Relaxed structures: B3N2As

Hydrostatic pressure was applied to B3N2As. The atoms and the lattice relaxed at each pressure.

B3N2As (I-4m2), relaxed in r2SCAN+rVV10 (VASP):
{"group": "I-4m2", "cell": {"a": 2.843, "c": 12.136}, "sites": [["As", "2d", 0, 0.5, 0.75], ["B", "2a", 0, 0, 0], ["B", "4e", 0, 0, 0.36], ["N", "4f", 0, 0.5, 0.0698]]}

B3N2As (I-4m2), at 2.5 GPa, relaxed in r2SCAN (VASP):
{"group": "I-4m2", "cell": {"a": 2.836, "c": 12.111}, "sites": [["As", "2d", 0, 0.5, 0.75], ["B", "2a", 0, 0, 0], ["B", "4e", 0, 0, 0.36], ["N", "4f", 0, 0.5, 0.0699]]}

B3N2As (I-4m2), at 2.5 GPa, relaxed in PBEsol (Quantum ESPRESSO):
{"group": "I-4m2", "cell": {"a": 2.825, "c": 12.105}, "sites": [["As", "2d", 0, 0.5, 0.75], ["B", "2a", 0, 0, 0], ["B", "4e", 0, 0, 0.3613], ["N", "4f", 0, 0.5, 0.0696]]}

B3N2As (I-4m2), at 2.5 GPa, relaxed in r2SCAN+rVV10 (VASP):
{"group": "I-4m2", "cell": {"a": 2.833, "c": 12.1}, "sites": [["As", "2d", 0, 0.5, 0.75], ["B", "2a", 0, 0, 0], ["B", "4e", 0, 0, 0.3601], ["N", "4f", 0, 0.5, 0.0698]]}

B3N2As (I-4m2), at 5 GPa, relaxed in r2SCAN (VASP):
{"group": "I-4m2", "cell": {"a": 2.827, "c": 12.076}, "sites": [["As", "2d", 0, 0.5, 0.75], ["B", "2a", 0, 0, 0], ["B", "4e", 0, 0, 0.3601], ["N", "4f", 0, 0.5, 0.0698]]}

B3N2As (I-4m2), at 5 GPa, relaxed in PBEsol (Quantum ESPRESSO):
{"group": "I-4m2", "cell": {"a": 2.816, "c": 12.07}, "sites": [["As", "2d", 0, 0.5, 0.75], ["B", "2a", 0, 0, 0], ["B", "4e", 0, 0, 0.3614], ["N", "4f", 0, 0.5, 0.0696]]}

B3N2As (I-4m2), at 5 GPa, relaxed in r2SCAN+rVV10 (VASP):
{"group": "I-4m2", "cell": {"a": 2.824, "c": 12.065}, "sites": [["As", "2d", 0, 0.5, 0.75], ["B", "2a", 0, 0, 0], ["B", "4e", 0, 0, 0.3603], ["N", "4f", 0, 0.5, 0.0698]]}

B3N2As (I-4m2), at 7.5 GPa, relaxed in r2SCAN (VASP):
{"group": "I-4m2", "cell": {"a": 2.818, "c": 12.043}, "sites": [["As", "2d", 0, 0.5, 0.75], ["B", "2a", 0, 0, 0], ["B", "4e", 0, 0, 0.3603], ["N", "4f", 0, 0.5, 0.0698]]}

B3N2As (I-4m2), at 7.5 GPa, relaxed in PBEsol (Quantum ESPRESSO):
{"group": "I-4m2", "cell": {"a": 2.808, "c": 12.036}, "sites": [["As", "2d", 0, 0.5, 0.75], ["B", "2a", 0, 0, 0], ["B", "4e", 0, 0, 0.3615], ["N", "4f", 0, 0.5, 0.0696]]}

B3N2As (I-4m2), at 7.5 GPa, relaxed in r2SCAN+rVV10 (VASP):
{"group": "I-4m2", "cell": {"a": 2.816, "c": 12.032}, "sites": [["As", "2d", 0, 0.5, 0.75], ["B", "2a", 0, 0, 0], ["B", "4e", 0, 0, 0.3604], ["N", "4f", 0, 0.5, 0.0698]]}
